Relaxed structures: AuInSn

In AuInSn, every Au atom was replaced by Cu or Ag. Each began in the structure of AuInSn, and the atoms and the lattice relaxed within its symmetry.

AuInSn (C2/m), relaxed in PBEsol:
{"group": "C2/m", "cell": {"a": 7.677, "b": 4.407, "c": 8.923, "beta": 106.49}, "sites": [["Au", "4i", 0.0912, 0, 0.2698], ["In", "4i", 0.2022, 0, 0.6112], ["Sn", "4i", 0.1255, 0.5, 0.8798]]}

CuInSn (R-3m), unstable to distortion according to a learned potential, relaxed in PBEsol:
{"group": "R-3m", "cell": {"a": 4.255, "c": 24.55}, "sites": [["Cu", "6c", 0, 0, 0.0904], ["In", "6c", 0, 0, 0.2044], ["Sn", "6c", 0, 0, 0.3769]]}

CuInSn (C2/m), held on the lattice of AuInSn, relaxed in PBEsol:
{"group": "C2/m", "cell": {"a": 7.676, "b": 4.41, "c": 8.921, "beta": 106.49}, "sites": [["Cu", "4i", 0.0958, 0, 0.2826], ["In", "4i", 0.2035, 0, 0.6155], ["Sn", "4i", 0.1155, 0.5, 0.8523]]}
